Relaxed structures: Sr3HfRuO7

Biaxial strain was applied to Sr3HfRuO7 in the (001) plane. Positive strain is tensile. The atoms and the rest of the lattice relaxed, so that the only stress is the imposed one.

Sr3HfRuO7 (I4mm), -0.8% biaxial strain in the (001) plane, spin-polarized, relaxed in PBE (VASP):
{"group": "I4mm", "cell": {"a": 4.02, "c": 20.916}, "sites": [["Hf", "2a", 0, 0, 0.0983], ["O", "2a", 0, 0, 0.1987], ["O", "2a", 0, 0, 0.8043], ["O", "2a", 0, 0, 0.9977], ["O", "4b", 0, 0.5, 0.0972], ["O", "4b", 0, 0.5, 0.4027], ["Ru", "2a", 0, 0, 0.9009], ["Sr", "2a", 0, 0, 0.3161], ["Sr", "2a", 0, 0, 0.4959], ["Sr", "2a", 0, 0, 0.6883]]}

Sr3HfRuO7 (I4mm), +0.8% biaxial strain in the (001) plane, spin-polarized, relaxed in PBE (VASP):
{"group": "I4mm", "cell": {"a": 4.084, "c": 20.696}, "sites": [["Hf", "2a", 0, 0, 0.0986], ["O", "2a", 0, 0, 0.1991], ["O", "2a", 0, 0, 0.8042], ["O", "2a", 0, 0, 0.9975], ["O", "4b", 0, 0.5, 0.0974], ["O", "4b", 0, 0.5, 0.4027], ["Ru", "2a", 0, 0, 0.9006], ["Sr", "2a", 0, 0, 0.3172], ["Sr", "2a", 0, 0, 0.4953], ["Sr", "2a", 0, 0, 0.6873]]}

Sr3HfRuO7 (I4mm), +1.6% biaxial strain in the (001) plane, spin-polarized, relaxed in PBE (VASP):
{"group": "I4mm", "cell": {"a": 4.117, "c": 20.594}, "sites": [["Hf", "2a", 0, 0, 0.0987], ["O", "2a", 0, 0, 0.1993], ["O", "2a", 0, 0, 0.8041], ["O", "2a", 0, 0, 0.9974], ["O", "4b", 0, 0.5, 0.0975], ["O", "4b", 0, 0.5, 0.4027], ["Ru", "2a", 0, 0, 0.9004], ["Sr", "2a", 0, 0, 0.3178], ["Sr", "2a", 0, 0, 0.495], ["Sr", "2a", 0, 0, 0.6868]]}

Sr3HfRuO7 (I4mm), +1.6% biaxial strain in the (001) plane, other dimensions held, spin-polarized, relaxed in PBE (VASP):
{"group": "I4mm", "cell": {"a": 4.117, "c": 20.803}, "sites": [["Hf", "2a", 0, 0, 0.0985], ["O", "2a", 0, 0, 0.1987], ["O", "2a", 0, 0, 0.8047], ["O", "2a", 0, 0, 0.9975], ["O", "4b", 0, 0.5, 0.0976], ["O", "4b", 0, 0.5, 0.4027], ["Ru", "2a", 0, 0, 0.9007], ["Sr", "2a", 0, 0, 0.3175], ["Sr", "2a", 0, 0, 0.4949], ["Sr", "2a", 0, 0, 0.6871]]}
